Hf2ZrPbSe8 (P3m1)

Hf2ZrPbSe8 was built from Hf2ZrSnSe8 (P3m1; itself made from HfSe2 by substitution) by replacing Sn by Pb.

Method
Our DFT code relaxed the cell in r2SCAN+D3(BJ), with our DFT code's soft PAW datasets, plane waves to 500 eV, Gaussian smearing of 0.1 eV. A copy was also relaxed with the hybrid HSE06+D3(BJ) (our DFT code) and rVV10 (our DFT code).

Computing times, on virtual CPUs of a shared Intel Xeon server
Method | k-points | One run
r2SCAN+D3(BJ) (our DFT code) | 9×9×1 | 1.9 min on 1 CPU
rVV10 (our DFT code) | 9×9×1 | 78 s on 1 CPU
r2SCAN+SOC (our DFT code) | 9×9×1 | 2.8 min on 2 CPUs
HISS+SOC (our DFT code) | 5×5×1 | 6 min on 8 CPUs
HSE06+D3(BJ) (our DFT code) | 4×4×1 | 2 min on 2 CPUs
One run is the wall time to compute the 12-atom cell from scratch, at fixed geometry with those k-points, plus any analysis of its bands, orbitals and charges, which differs between methods. Semilocal runs correct the energies, forces and stresses of HSE06+D3(BJ) (our DFT code) for a coarse k-mesh, and a single run's time leaves them out.

Spin-orbit coupling is left out of the properties listed below, though the crystal holds Pb. HSE06+D3(BJ) (our DFT code): In tests on layered crystals, this functional made a layer's own lattice about 1% too small, and put the layers about 3% too close. The HSE06+D3(BJ) k-mesh is coarse, which can put its gap about 0.05 eV off.

Structure
data_Hf2ZrPbSe8
_symmetry_space_group_name_H-M 'P3m1'
_symmetry_Int_Tables_number 156
_cell_length_a 3.806
_cell_length_b 3.806
_cell_length_c 24.88
_cell_angle_alpha 90
_cell_angle_beta 90
_cell_angle_gamma 120
loop_
_atom_site_label
_atom_site_fract_x
_atom_site_fract_y
_atom_site_fract_z
Se1 0.6667 0.3333 0.1813
Se2 0.3333 0.6667 0.0604
Se3 0.6667 0.3333 0.4407
Se4 0.3333 0.6667 0.3179
Se5 0.6667 0.3333 0.6886
Se6 0.3333 0.6667 0.564
Se7 0.6667 0.3333 0.9352
Se8 0.3333 0.6667 0.8118
Zr1 0 0 0.9978
Pb1 0 0 0.2496
Hf1 0 0 0.5024
Hf2 0 0 0.7502

Properties
Band gap (eV): r2SCAN+D3(BJ) gives 0.18, HSE06+D3(BJ) gives 0.43, rVV10 gives 0.00
Formation energy (eV/atom): r2SCAN+D3(BJ) gives −1.191, HSE06+D3(BJ) gives −1.152, rVV10 gives −0.957
Volume per atom (Å³): r2SCAN+D3(BJ) gives 26.01, HSE06+D3(BJ) gives 24.35, rVV10 gives 26.69
Bulk modulus (GPa): rVV10 gives 34

VdW-DF2 in the program VASP disagrees on the volume per atom, giving 29.33 Å³.

Stability
At 0 K, r2SCAN+D3(BJ) finds no imaginary vibration at the zone centre.